Relaxed structures from a DFT study of H on Sb's site in GaSb (F-43m)

They can include metastable forms and reference structures, such as a clean host or a free molecule. Learned potentials proposed many of the starting structures, and made any amorphous part.

A periodic cell (Ga64HSb63, charge +2), relaxed in r2SCAN+rVV10:
128
Lattice="-12.2093 0 12.2093 0 12.2093 12.2093 -12.2093 12.2093 0" pbc="T T T"
Ga -3.078 3.091 0.039
Ga -3.075 0.037 3.081
Ga -6.106 3.052 3.057
Ga -9.143 6.083 3.063
Ga -3.045 6.097 3.07
Ga -6.083 9.13 3.072
Ga -8.89 11.964 3.328
Sb -13.707 13.764 4.55
Sb -4.582 4.578 4.58
Sb -7.632 7.625 4.583
Sb -10.734 10.663 4.618
Ga -9.146 3.055 6.091
Ga -3.042 3.065 6.096
Ga -6.099 6.101 6.109
Ga -0.021 6.092 6.095
Ga -9.134 9.141 6.13
Ga -3.06 9.148 6.107
Ga -15.262 9.167 6.106
Ga -12.238 12.248 6.128
Ga -6.086 12.193 6.128
Ga -9.193 15.301 6.132
Sb -7.635 4.577 7.63
Sb -10.698 7.635 7.634
Sb -4.579 7.627 7.631
Sb -13.737 10.687 7.633
Sb -7.63 10.689 7.644
Sb -16.777 13.726 7.621
Sb -10.68 13.738 7.642
Sb -13.738 16.786 7.638
Ga -6.093 3.061 9.144
Ga -9.137 6.126 9.144
Ga -0.027 9.121 9.127
Ga -3.073 12.194 9.139
Ga -15.266 6.114 9.163
Ga -3.063 6.098 9.153
Ga -18.313 9.159 9.156
Ga -12.21 9.168 9.164
Ga -6.096 9.15 9.153
Ga -15.255 12.212 9.162
Ga -9.157 12.212 9.168
Ga -12.211 15.261 9.16
Ga -6.112 15.263 9.166
Ga -9.164 18.31 9.162
Sb -10.745 4.621 10.664
Sb -13.743 7.644 10.681
Sb -7.631 7.643 10.688
Sb -16.781 10.68 10.678
Sb -10.682 10.687 10.686
Sb -4.585 10.687 10.686
Sb -19.837 13.684 10.678
Sb -13.73 13.735 10.684
Sb -7.63 13.738 10.686
Sb -16.788 16.781 10.691
Sb -10.68 16.782 10.683
Sb -13.74 19.828 10.686
Ga -0.281 11.96 11.942
Ga -8.936 3.31 11.989
Ga -12.247 6.136 12.244
Ga -6.088 6.124 12.194
Ga -3.072 9.139 12.191
Ga -15.262 9.162 12.217
Ga -9.158 9.167 12.213
Ga -18.265 12.215 12.22
Ga -12.208 12.209 12.211
Ga -6.111 12.21 12.211
Ga -15.244 15.263 12.203
Ga -9.159 15.257 12.213
Ga -12.216 18.292 12.199
Ga -6.11 18.31 12.215
Ga -9.171 21.312 12.216
Sb -16.777 7.617 13.732
Sb -10.682 7.642 13.736
Sb -19.817 10.653 13.688
Sb -13.731 10.683 13.736
Sb -7.631 10.687 13.736
Sb -16.753 13.735 13.74
Sb -10.682 13.733 13.735
Sb -4.587 13.738 13.734
Sb -13.732 16.784 13.739
Sb -7.628 16.782 13.735
Sb -10.68 19.799 13.736
Sb -13.711 4.562 13.766
Sb -19.817 16.826 13.8
Sb -16.787 19.842 13.756
Sb -13.77 22.869 13.794
H -23.403 14.275 14.244
Ga -24.331 15.188 15.174
Ga -12.187 21.322 15.248
Ga -9.189 6.135 15.297
Ga -12.211 9.159 15.265
Ga -6.11 9.168 15.264
Ga -15.243 12.197 15.271
Ga -9.158 12.209 15.26
Ga -18.257 15.259 15.254
Ga -12.204 15.253 15.258
Ga -15.246 18.312 15.26
Sb -13.737 7.638 16.788
Sb -16.785 10.686 16.788
Sb -10.682 10.684 16.785
Sb -13.733 13.739 16.788
Sb -7.63 13.734 16.784
Sb -19.808 13.809 16.832
Sb -22.921 16.771 16.764
Sb -16.776 16.806 16.799
Sb -10.685 16.784 16.787
Sb -13.736 19.847 16.794
Sb -19.837 19.852 16.796
Sb -16.79 22.897 16.792
Ga -9.166 9.16 18.314
Ga -12.216 12.197 18.3
Ga -6.109 12.211 18.31
Ga -15.252 15.262 18.311
Ga -18.317 18.322 18.318
Ga -12.203 18.312 18.306
Sb -13.739 10.685 19.835
Sb -10.687 13.737 19.808
Sb -16.788 13.757 19.841
Sb -19.835 16.798 19.847
Sb -13.744 16.807 19.836
Sb -22.891 19.821 19.825
Sb -16.785 19.846 19.838
Sb -19.836 22.887 19.834
Ga -9.172 12.211 21.318
Ga -12.198 15.261 21.315
Sb -13.779 13.809 22.862
Sb -16.793 16.797 22.89
Sb -19.833 19.837 22.885
Sb -22.855 22.858 22.863

A periodic cell (Ga64HSb63), relaxed in r2SCAN+rVV10:
128
Lattice="-12.2093 0 12.2093 0 12.2093 12.2093 -12.2093 12.2093 0" pbc="T T T"
Ga -6.092 6.106 0.014
Ga -2.964 5.992 3.027
Ga -12.206 9.196 3.055
Ga -15.236 12.201 3.057
Sb -4.564 4.551 4.566
Sb -7.644 7.648 4.561
Sb -10.695 10.766 4.553
Sb -13.654 13.692 4.566
Ga -6.097 6.111 6.073
Ga -3.07 9.131 6.064
Ga -15.256 9.152 6.128
Ga -9.166 9.194 6.071
Ga -6.133 12.2 6.087
Ga -15.213 15.253 6.073
Ga -12.204 18.267 6.093
Ga -12.245 12.146 6.175
Sb -7.626 4.572 7.602
Sb -10.689 7.645 7.615
Sb -4.581 7.621 7.622
Sb -7.636 10.68 7.632
Sb -16.757 13.713 7.617
Sb -10.68 13.729 7.632
Sb -13.727 16.768 7.641
Sb -13.758 10.642 7.715
Ga -6.084 3.063 9.127
Ga -9.143 6.11 9.129
Ga -0.01 9.135 9.131
Ga -3.095 12.179 9.1
Ga -15.255 6.092 9.182
Ga -3.053 6.098 9.15
Ga -12.21 9.108 9.213
Ga -6.11 9.144 9.151
Ga -18.311 9.153 9.182
Ga -15.287 12.194 9.21
Ga -9.163 12.205 9.164
Ga -12.197 15.241 9.169
Ga -6.064 15.252 9.205
Ga -9.149 18.341 9.209
Sb -10.728 4.573 10.65
Sb -13.723 7.571 10.747
Sb -7.632 7.618 10.69
Sb -16.814 10.669 10.747
Sb -10.676 10.669 10.698
Sb -4.586 10.672 10.677
Sb -19.812 13.666 10.652
Sb -13.729 13.725 10.7
Sb -7.627 13.726 10.691
Sb -16.78 16.774 10.686
Sb -10.684 16.786 10.694
Sb -13.736 19.83 10.677
Ga -8.934 3.247 12.002
Ga -15.264 9.122 12.237
Ga -9.155 9.143 12.226
Ga -21.366 9.227 12.246
Ga -3.033 9.168 12.201
Ga -12.208 12.188 12.222
Ga -6.099 12.203 12.215
Ga -15.252 15.251 12.222
Ga -9.153 15.255 12.213
Ga -18.297 18.312 12.207
Ga -12.204 18.318 12.217
Ga -15.183 3.047 12.253
Ga -12.223 6.017 12.298
Ga -18.355 12.174 12.294
H -23.544 13.297 12.952
Sb -10.67 7.601 13.746
Sb -13.731 10.663 13.748
Sb -7.62 10.67 13.743
Sb -16.786 13.733 13.746
Sb -10.681 13.728 13.738
Sb -4.556 13.724 13.734
Sb -13.734 16.792 13.742
Sb -7.631 16.787 13.738
Sb -16.771 19.845 13.736
Sb -10.69 19.867 13.736
Sb -13.707 22.926 13.704
Sb -16.789 7.616 13.777
Sb -20.086 10.917 13.834
Sb -19.813 16.791 13.807
Sb -13.484 4.302 13.869
Ga -18.421 9.25 15.22
Ga -21.841 12.756 15.223
Ga -23.886 14.756 15.24
Ga -6.101 15.242 15.246
Ga -9.168 18.321 15.249
Ga -12.198 9.131 15.266
Ga -15.258 12.199 15.263
Ga -9.157 12.194 15.262
Ga -18.297 15.223 15.32
Ga -12.21 15.254 15.261
Ga -21.376 18.311 15.322
Ga -15.253 18.317 15.273
Ga -18.299 21.359 15.274
Sb -13.723 7.589 16.774
Sb -16.812 10.681 16.769
Sb -10.677 10.665 16.791
Sb -19.887 13.738 16.802
Sb -13.735 13.73 16.787
Sb -7.628 13.727 16.782
Sb -22.863 16.711 16.798
Sb -16.78 16.796 16.805
Sb -10.687 16.79 16.781
Sb -19.814 19.833 16.812
Sb -13.728 19.861 16.788
Sb -16.768 22.889 16.796
Ga -12.214 12.191 18.304
Ga -15.256 15.253 18.318
Ga -9.164 15.251 18.295
Ga -12.213 18.315 18.308
Ga -21.359 21.351 18.322
Ga -18.31 24.409 18.31
Ga -21.3 15.295 18.389
Ga -18.302 18.305 18.354
Sb -13.75 10.655 19.808
Sb -16.815 13.733 19.814
Sb -10.685 13.725 19.822
Sb -13.735 16.791 19.841
Sb -22.885 19.81 19.832
Sb -19.83 22.882 19.844
Sb -19.804 16.813 19.93
Sb -16.776 19.84 19.869
Ga -9.191 12.173 21.345
Ga -12.243 15.212 21.345
Sb -13.799 13.696 22.834
Sb -16.746 16.776 22.947
Sb -19.839 19.878 22.947
Sb -22.926 22.881 22.879
Ga -12.215 12.266 24.358

A periodic cell (Ga27HSb26), relaxed in r2SCAN+rVV10:
54
Lattice="9.157 0 -9.157 0 9.157 -9.157 9.157 9.157 0" pbc="T T T"
H 10.079 10.059 -17.354
Sb 16.784 16.812 -16.785
Sb 13.763 13.757 -16.707
Ga 11.706 9.721 -15.425
Ga 9.134 6.143 -15.222
Ga 9.471 11.92 -15.209
Ga 15.263 12.178 -15.185
Ga 12.188 15.27 -15.202
Ga 15.243 18.301 -15.244
Sb 10.64 7.753 -13.767
Sb 7.657 10.617 -13.706
Sb 13.66 10.656 -13.749
Sb 10.709 13.712 -13.677
Sb 16.768 13.765 -13.702
Sb 13.736 16.785 -13.693
Ga 12.185 6.185 -12.262
Ga 15.222 9.166 -12.219
Ga 6.092 6.106 -12.143
Ga 9.109 9.101 -12.095
Ga 12.273 12.226 -12.137
Sb 10.621 4.607 -10.724
Sb 13.715 7.634 -10.672
Sb 4.604 10.657 -10.731
Sb 10.677 10.693 -10.662
Sb 16.763 10.664 -10.681
Sb 7.627 13.743 -10.672
Sb 10.652 16.8 -10.671
Sb 7.592 7.589 -10.555
Sb 13.758 13.752 -10.587
Ga 15.265 6.13 -9.152
Ga 9.166 0.059 -9.133
Ga 6.156 3.059 -9.103
Ga 9.144 6.053 -9.06
Ga 3.061 6.171 -9.12
Ga 6.073 9.182 -9.082
Ga 12.2 9.168 -9.135
Ga 9.175 12.232 -9.136
Sb 10.689 7.627 -7.606
Sb 4.379 7.854 -7.565
Sb 7.637 10.718 -7.611
Sb 13.735 10.688 -7.614
Sb 10.666 13.79 -7.613
Sb 7.767 4.425 -7.51
Ga 6.039 6.172 -6.151
Ga 9.145 9.153 -6.103
Ga 12.188 12.223 -6.123
Sb 4.548 4.613 -4.609
Sb 7.601 7.635 -4.594
Sb 10.668 10.696 -4.593
Ga 6.127 3.12 -3.106
Ga 9.122 6.128 -3.052
Ga 12.159 9.149 -3.062
Ga 9.114 12.178 -3.064
Ga 3.27 3.299 -0.207

A periodic cell (Ga27HSb26), relaxed in r2SCAN+rVV10:
54
Lattice="9.157 0 -9.157 0 9.157 -9.157 9.157 9.157 0" pbc="T T T"
H 10.005 10.164 -17.392
Sb 16.794 16.787 -16.798
Sb 13.788 13.74 -16.721
Ga 11.79 9.688 -15.366
Ga 9.575 11.823 -15.267
Ga 9.173 6.134 -15.243
Ga 12.215 15.247 -15.205
Ga 15.27 18.287 -15.247
Sb 10.677 7.732 -13.77
Sb 7.702 10.611 -13.735
Sb 13.704 10.674 -13.738
Sb 10.718 13.682 -13.706
Sb 16.808 13.762 -13.716
Sb 13.759 16.771 -13.698
Ga 6.125 6.094 -12.151
Ga 9.137 9.09 -12.117
Ga 12.29 12.234 -12.142
Sb 10.659 4.588 -10.733
Sb 13.736 7.629 -10.683
Sb 4.648 10.642 -10.741
Sb 10.705 10.68 -10.678
Sb 16.757 10.657 -10.717
Sb 7.66 13.728 -10.679
Sb 10.666 16.798 -10.672
Sb 7.63 7.579 -10.566
Sb 13.778 13.756 -10.591
Ga 9.137 0.043 -9.165
Ga 6.183 3.061 -9.114
Ga 9.173 6.028 -9.069
Ga 3.083 6.175 -9.123
Ga 6.104 9.159 -9.088
Ga 12.226 9.162 -9.14
Ga 9.206 12.214 -9.142
Sb 10.721 7.606 -7.62
Sb 4.42 7.835 -7.56
Sb 7.663 10.702 -7.617
Sb 13.772 10.679 -7.626
Sb 10.703 13.774 -7.623
Sb 7.819 4.387 -7.51
Ga 6.093 6.143 -6.166
Ga 9.18 9.137 -6.117
Ga 12.225 12.206 -6.129
Ga 6.142 12.177 -6.039
Sb 4.589 4.6 -4.622
Sb 7.637 7.619 -4.607
Sb 10.701 10.68 -4.601
Ga 6.171 3.104 -3.125
Ga 9.157 6.106 -3.064
Ga 3.066 6.164 -3.115
Ga 6.085 9.136 -3.088
Ga 12.19 9.138 -3.058
Ga 9.145 12.162 -3.075
Ga 3.305 3.271 -0.217
Ga 6.125 6.108 -0.015

A periodic cell (Ga27HSb26, charge -2), relaxed in r2SCAN+rVV10:
54
Lattice="9.157 0 -9.157 0 9.157 -9.157 9.157 9.157 0" pbc="T T T"
Ga 15.284 15.304 -18.228
Ga 9.639 9.643 -18.021
Ga 11.362 11.844 -17.781
Sb 13.529 13.644 -16.96
Sb 16.927 16.954 -16.866
H 11.02 9.579 -16.384
Ga 9.529 12.199 -15.598
Ga 15.146 12.272 -15.364
Ga 6.182 9.199 -15.293
Ga 18.273 15.31 -15.288
Sb 7.782 10.76 -13.872
Sb 13.642 10.686 -13.84
Sb 16.732 13.734 -13.813
Sb 10.654 13.81 -13.775
Sb 13.762 16.845 -13.789
Sb 10.711 7.542 -13.681
Ga 9.17 9.172 -12.268
Ga 12.18 12.251 -12.278
Ga 15.248 15.278 -12.266
Ga 3.091 9.179 -12.198
Ga 15.229 9.265 -12.244
Ga 6.115 12.21 -12.155
Ga 18.246 12.254 -12.219
Ga 12.239 6.048 -12.114
Sb 7.585 7.696 -10.747
Sb 13.775 7.654 -10.684
Sb 16.851 10.628 -10.659
Sb 10.689 10.701 -10.713
Sb 13.738 13.735 -10.73
Sb 7.64 13.783 -10.666
Sb 10.656 4.514 -10.606
Sb 10.681 16.899 -10.629
Sb 4.394 10.756 -10.517
Ga 9.11 6.158 -9.23
Ga 6.048 9.186 -9.183
Ga 12.214 9.172 -9.169
Ga 9.161 12.216 -9.164
Ga 15.3 12.213 -9.222
Ga 12.218 15.283 -9.212
Sb 7.673 4.572 -7.662
Sb 10.665 7.648 -7.654
Sb 13.752 10.713 -7.654
Sb 4.61 7.587 -7.625
Sb 7.602 10.703 -7.646
Sb 10.683 13.769 -7.647
Ga 2.967 9.097 -6.161
Ga 6.155 6.092 -6.081
Ga 12.255 6.118 -6.144
Ga 9.162 9.197 -6.118
Ga 12.201 12.223 -6.121
Sb 4.598 4.556 -4.564
Sb 7.623 7.681 -4.57
Sb 10.677 10.716 -4.568
Ga 9.18 6.199 -3.01

A periodic cell (Ga27HSb26, charge -2), relaxed in r2SCAN+rVV10:
54
Lattice="9.157 0 -9.157 0 9.157 -9.157 9.157 9.157 0" pbc="T T T"
Ga 15.359 15.363 -18.281
Ga 9.743 9.526 -17.742
Sb 13.814 13.709 -16.767
Sb 16.925 16.893 -16.766
H 9.566 11.238 -16.505
Ga 11.748 9.571 -15.899
Ga 12.22 15.193 -15.272
Ga 9.147 6.101 -15.195
Ga 15.277 18.279 -15.247
Sb 10.721 7.764 -13.85
Sb 13.591 10.449 -13.895
Sb 10.669 13.629 -13.81
Sb 7.582 10.712 -13.707
Sb 16.82 13.625 -13.701
Sb 13.763 16.709 -13.743
Ga 12.243 12.093 -12.312
Ga 12.177 6.201 -12.223
Ga 9.167 9.157 -12.24
Ga 15.308 9.301 -12.172
Ga 9.25 15.244 -12.226
Ga 15.285 15.166 -12.209
Ga 12.208 18.202 -12.203
Ga 9.151 2.948 -12.1
Sb 7.676 7.57 -10.724
Sb 13.77 7.657 -10.675
Sb 4.596 10.59 -10.676
Sb 10.681 10.68 -10.679
Sb 13.748 13.609 -10.732
Sb 7.668 13.764 -10.665
Sb 10.718 4.505 -10.619
Sb 10.656 16.808 -10.611
Sb 16.983 10.499 -10.45
Ga 6.158 9.069 -9.151
Ga 15.329 12.138 -9.181
Ga 12.273 15.226 -9.235
Ga 9.168 6.065 -9.134
Ga 12.223 9.156 -9.144
Ga 3.142 12.146 -9.096
Ga 9.177 12.212 -9.125
Sb 4.487 7.696 -7.657
Sb 7.52 4.654 -7.626
Sb 10.7 7.605 -7.619
Sb 7.648 10.651 -7.621
Sb 13.747 10.683 -7.604
Sb 10.704 13.767 -7.623
Ga 9.05 3.05 -6.212
Ga 3.043 3.052 -6.087
Ga 6.032 6.223 -6.103
Ga 9.165 9.12 -6.072
Ga 6.07 12.098 -6.032
Sb 4.545 4.622 -4.562
Sb 7.63 7.625 -4.516
Sb 10.707 10.648 -4.545
Ga 6.074 3.12 -3.005

A periodic cell (Ga27HSb26, charge -2), relaxed in r2SCAN+rVV10:
54
Lattice="9.157 0 -9.157 0 9.157 -9.157 9.157 9.157 0" pbc="T T T"
Ga 15.304 15.333 -18.244
Ga 9.638 9.72 -17.898
Ga 11.626 12.015 -17.873
Sb 13.607 13.716 -16.888
Sb 16.911 16.954 -16.847
H 11.052 9.585 -16.395
Ga 9.62 12.076 -15.766
Ga 6.167 9.196 -15.27
Ga 15.169 12.259 -15.321
Ga 12.232 15.285 -15.253
Ga 18.263 15.311 -15.277
Sb 7.798 10.755 -13.887
Sb 13.642 10.682 -13.825
Sb 16.737 13.741 -13.777
Sb 10.608 13.753 -13.826
Sb 10.708 7.562 -13.689
Sb 13.745 16.855 -13.75
Ga 9.165 9.178 -12.259
Ga 12.161 12.26 -12.287
Ga 3.063 9.185 -12.165
Ga 15.236 9.271 -12.23
Ga 6.143 12.219 -12.172
Ga 18.237 12.23 -12.196
Ga 9.217 15.346 -12.165
Ga 15.237 15.283 -12.237
Ga 12.239 6.069 -12.131
Sb 7.583 7.702 -10.729
Sb 13.769 7.66 -10.683
Sb 10.688 10.704 -10.701
Sb 13.709 13.742 -10.724
Sb 7.651 13.789 -10.663
Sb 10.648 4.543 -10.63
Sb 16.852 10.614 -10.622
Sb 10.642 16.938 -10.583
Sb 4.424 10.752 -10.521
Ga 9.099 6.156 -9.211
Ga 12.215 9.178 -9.158
Ga 9.164 12.222 -9.15
Ga 15.285 12.225 -9.226
Ga 12.2 15.307 -9.207
Ga 6.052 9.181 -9.149
Sb 7.689 4.542 -7.654
Sb 4.615 7.574 -7.606
Sb 10.668 7.646 -7.646
Sb 7.611 10.704 -7.627
Sb 13.752 10.718 -7.643
Sb 10.683 13.777 -7.632
Ga 2.975 9.113 -6.166
Ga 6.175 6.076 -6.075
Ga 9.158 9.18 -6.1
Ga 12.198 12.223 -6.112
Sb 4.599 4.556 -4.559
Sb 10.671 10.715 -4.558
Sb 7.625 7.668 -4.547

A periodic cell (Ga27HSb26, charge +2), relaxed in HSE06:
54
Lattice="9.157 0 -9.157 0 9.157 -9.157 9.157 9.157 0" pbc="T T T"
Ga 12.128 12.177 -18.2
H 11.181 11.312 -17.239
Sb 13.731 13.737 -16.803
Sb 16.762 16.749 -16.729
Sb 10.648 7.59 -13.693
Sb 7.616 10.64 -13.702
Sb 13.781 10.774 -13.701
Sb 10.769 13.769 -13.708
Sb 16.792 13.753 -13.718
Sb 13.744 16.81 -13.712
Ga 6.122 6.131 -12.204
Ga 9.182 9.17 -12.163
Ga 6.076 12.213 -12.165
Ga 12.203 12.201 -12.143
Sb 13.742 7.642 -10.679
Sb 7.632 7.653 -10.673
Sb 16.764 10.767 -10.715
Sb 7.646 13.724 -10.68
Sb 13.747 13.767 -10.68
Sb 10.739 16.759 -10.704
Sb 10.715 4.57 -10.65
Sb 4.535 10.709 -10.617
Sb 10.692 10.68 -10.643
Ga 9.192 6.137 -9.185
Ga 6.12 9.194 -9.162
Ga 12.206 9.131 -9.142
Ga 9.142 12.19 -9.144
Ga 15.206 12.194 -9.137
Ga 12.182 15.211 -9.123
Sb 7.614 4.604 -7.703
Sb 4.609 7.599 -7.681
Sb 10.681 7.631 -7.613
Sb 7.635 10.681 -7.609
Sb 13.708 10.674 -7.624
Sb 10.683 13.688 -7.618
Ga 3.051 3.03 -6.077
Ga 6.115 6.09 -6.079
Ga 12.26 6.143 -6.123
Ga 9.166 9.158 -6.098
Ga 15.232 9.172 -6.107
Ga 6.137 12.255 -6.133
Ga 9.184 15.214 -6.11
Ga 8.915 3.336 -5.845
Ga 3.364 8.88 -5.793
Sb 4.585 4.562 -4.579
Sb 7.64 7.635 -4.582
Sb 10.677 10.678 -4.566
Ga 0.047 3.094 -3.061
Ga 9.143 6.095 -3.058
Ga 6.112 9.142 -3.053
Ga 3.077 0.041 -3.047
Ga 3.09 6.075 -3.023
Ga 8.855 8.874 -0.295
Ga 6.099 6.086 -0.025

A periodic cell (Ga27HSb26), relaxed in HSE06:
54
Lattice="9.157 0 -9.157 0 9.157 -9.157 9.157 9.157 0" pbc="T T T"
H 10.22 9.951 -17.263
Sb 16.814 16.77 -16.783
Sb 13.801 13.734 -16.687
Ga 11.826 9.67 -15.617
Ga 9.186 6.126 -15.207
Ga 15.283 12.13 -15.158
Ga 12.226 15.289 -15.244
Sb 10.738 7.773 -13.841
Sb 13.701 10.547 -13.772
Sb 7.637 10.63 -13.715
Sb 10.785 13.732 -13.669
Sb 16.817 13.729 -13.709
Sb 13.768 16.791 -13.706
Ga 12.191 6.184 -12.269
Ga 6.128 6.079 -12.185
Ga 9.204 9.117 -12.187
Ga 12.317 12.132 -12.188
Ga 9.168 15.262 -12.198
Sb 10.668 4.597 -10.696
Sb 7.643 7.623 -10.663
Sb 13.742 7.623 -10.674
Sb 4.601 10.63 -10.682
Sb 10.693 10.695 -10.673
Sb 7.639 13.729 -10.676
Sb 13.764 13.728 -10.651
Sb 10.691 16.766 -10.661
Sb 16.84 10.626 -10.634
Ga 12.224 9.162 -9.157
Ga 15.293 12.169 -9.159
Ga 3.11 6.129 -9.127
Ga 9.182 6.121 -9.13
Ga 6.121 9.122 -9.102
Ga 0.076 9.156 -9.09
Ga 9.181 12.22 -9.137
Ga 6.119 15.265 -9.149
Sb 7.631 4.589 -7.64
Sb 10.704 7.646 -7.615
Sb 4.464 7.784 -7.568
Sb 7.645 10.696 -7.622
Sb 13.742 10.69 -7.62
Sb 10.694 13.769 -7.622
Ga 3.055 3.07 -6.106
Ga 6.047 6.185 -6.124
Ga 15.266 9.134 -6.132
Ga 9.161 9.161 -6.094
Ga 9.049 3.225 -5.9
Sb 4.575 4.607 -4.585
Sb 7.644 7.622 -4.574
Sb 10.698 10.69 -4.577
Ga 6.101 3.08 -3.061
Ga 12.183 9.131 -3.053
Ga 6.132 9.159 -3.029
Ga 9.155 12.167 -3.029
Ga 3.27 3.253 -0.14

A periodic cell (Ga27HSb26, charge -1, net moment 1 μB), relaxed in HSE06:
54
Lattice="9.157 0 -9.157 0 9.157 -9.157 9.157 9.157 0" pbc="T T T"
Ga 12.099 12.19 -18.13
H 10.292 9.751 -17.201
Sb 16.778 16.748 -16.794
Sb 13.749 13.72 -16.731
Ga 11.795 9.633 -15.626
Ga 9.416 12.132 -15.392
Ga 6.143 9.157 -15.262
Ga 9.167 6.124 -15.213
Ga 15.252 12.169 -15.181
Ga 12.248 15.284 -15.219
Sb 10.715 7.758 -13.827
Sb 13.68 10.572 -13.79
Sb 7.715 10.711 -13.795
Sb 10.737 13.717 -13.722
Sb 16.812 13.718 -13.706
Sb 13.776 16.817 -13.701
Ga 12.187 6.181 -12.256
Ga 9.18 3.048 -12.156
Ga 6.127 6.088 -12.185
Ga 3.051 9.149 -12.178
Ga 9.164 9.146 -12.218
Ga 15.29 9.208 -12.187
Ga 12.295 12.178 -12.217
Sb 10.71 4.594 -10.651
Sb 13.743 7.647 -10.69
Sb 7.63 7.651 -10.669
Sb 10.696 10.696 -10.694
Sb 7.633 13.723 -10.681
Sb 13.771 13.717 -10.65
Sb 10.679 16.739 -10.7
Sb 16.868 10.645 -10.606
Sb 4.522 10.706 -10.612
Ga 9.154 6.113 -9.15
Ga 12.217 9.168 -9.151
Ga 6.173 3.052 -9.127
Ga 3.107 6.129 -9.144
Ga 0.085 9.11 -9.086
Ga 6.086 9.152 -9.136
Ga 9.179 12.208 -9.14
Sb 7.694 4.569 -7.583
Sb 10.703 7.631 -7.615
Sb 4.47 7.774 -7.585
Sb 7.627 10.697 -7.619
Sb 13.758 10.691 -7.623
Sb 10.691 13.77 -7.626
Ga 3.052 3.059 -6.109
Ga 6.061 6.176 -6.136
Ga 9.167 9.164 -6.101
Sb 4.569 4.615 -4.593
Sb 7.625 7.644 -4.577
Sb 10.695 10.69 -4.562
Ga 6.094 3.078 -3.071
Ga 9.147 6.085 -3.08
Ga 6.082 6.09 -0.01

A periodic cell (Ga27HSb26, charge -4), relaxed in HSE06:
54
Lattice="9.157 0 -9.157 0 9.157 -9.157 9.157 9.157 0" pbc="T T T"
Ga 15.278 15.302 -18.21
Ga 11.776 11.63 -17.896
Ga 9.814 9.608 -17.809
Sb 13.638 13.591 -16.963
Sb 16.932 16.902 -16.864
H 9.687 11.006 -16.123
Ga 11.756 9.569 -15.884
Ga 15.166 12.184 -15.29
Ga 12.242 15.137 -15.345
Ga 15.311 18.24 -15.281
Ga 9.131 6.139 -15.235
Sb 10.758 7.738 -13.868
Sb 13.62 10.495 -13.936
Sb 16.817 13.628 -13.769
Sb 10.665 13.666 -13.782
Sb 13.748 16.696 -13.791
Sb 7.523 10.683 -13.635
Ga 9.174 9.094 -12.265
Ga 12.259 12.102 -12.326
Ga 15.295 15.168 -12.252
Ga 12.115 6.156 -12.207
Ga 3.135 9.082 -12.2
Ga 15.287 9.314 -12.201
Ga 9.236 15.29 -12.203
Ga 9.185 3.038 -12.109
Sb 7.677 7.547 -10.713
Sb 13.789 7.634 -10.721
Sb 10.686 10.662 -10.714
Sb 13.764 13.622 -10.731
Sb 7.642 13.789 -10.668
Sb 10.838 4.461 -10.58
Sb 4.504 10.701 -10.588
Sb 10.696 16.852 -10.627
Sb 17.002 10.518 -10.539
Ga 9.222 6.007 -9.187
Ga 6.119 9.091 -9.227
Ga 12.244 9.132 -9.183
Ga 15.361 12.12 -9.21
Ga 9.175 12.214 -9.162
Ga 12.286 15.25 -9.234
Sb 7.621 10.666 -7.661
Sb 7.613 4.576 -7.625
Sb 10.697 7.607 -7.64
Sb 4.529 7.702 -7.648
Sb 13.766 10.67 -7.628
Sb 10.709 13.774 -7.644
Ga 9.041 2.974 -6.068
Ga 3.07 3.062 -6.102
Ga 6.085 6.176 -6.141
Ga 9.179 9.167 -6.101
Sb 4.569 4.639 -4.565
Sb 7.639 7.656 -4.554
Sb 10.73 10.67 -4.543
Ga 6.022 3.078 -2.952

A periodic cell (Ga27HSb26, charge -3, net moment 1 μB), relaxed in HSE06:
54
Lattice="9.157 0 -9.157 0 9.157 -9.157 9.157 9.157 0" pbc="T T T"
Ga 15.301 15.308 -18.232
Ga 11.986 11.702 -18.011
Ga 9.807 9.621 -17.839
Sb 13.688 13.596 -16.888
Sb 16.944 16.914 -16.845
H 9.696 11.192 -16.284
Ga 11.824 9.61 -15.861
Ga 12.228 15.139 -15.322
Ga 15.302 18.253 -15.281
Ga 9.142 6.135 -15.236
Ga 15.202 12.152 -15.245
Sb 10.755 7.748 -13.869
Sb 13.64 10.486 -13.887
Sb 16.829 13.641 -13.753
Sb 10.662 13.662 -13.775
Sb 13.759 16.688 -13.797
Sb 7.541 10.688 -13.663
Ga 9.176 9.116 -12.264
Ga 12.255 12.104 -12.312
Ga 12.133 6.147 -12.192
Ga 15.295 9.277 -12.18
Ga 15.292 15.169 -12.244
Ga 9.222 15.266 -12.207
Ga 12.249 18.193 -12.231
Ga 9.159 2.996 -12.118
Sb 7.691 7.545 -10.725
Sb 13.773 7.626 -10.692
Sb 10.687 10.661 -10.705
Sb 13.752 13.636 -10.73
Sb 7.643 13.767 -10.661
Sb 10.781 4.425 -10.566
Sb 4.554 10.602 -10.647
Sb 10.665 16.833 -10.64
Sb 16.972 10.512 -10.522
Ga 9.193 6.007 -9.163
Ga 6.152 9.058 -9.194
Ga 12.227 9.131 -9.164
Ga 15.335 12.129 -9.208
Ga 9.175 12.199 -9.151
Ga 12.264 15.25 -9.241
Sb 4.501 7.708 -7.652
Sb 7.541 4.623 -7.622
Sb 10.693 7.591 -7.634
Sb 7.631 10.653 -7.646
Sb 13.756 10.671 -7.625
Sb 10.704 13.768 -7.643
Ga 9.015 3.046 -6.103
Ga 6.035 6.199 -6.111
Ga 9.173 9.139 -6.096
Ga 12.209 12.206 -6.104
Sb 4.545 4.618 -4.554
Sb 10.716 10.656 -4.55
Sb 7.63 7.639 -4.545
Ga 6.036 3.087 -2.969
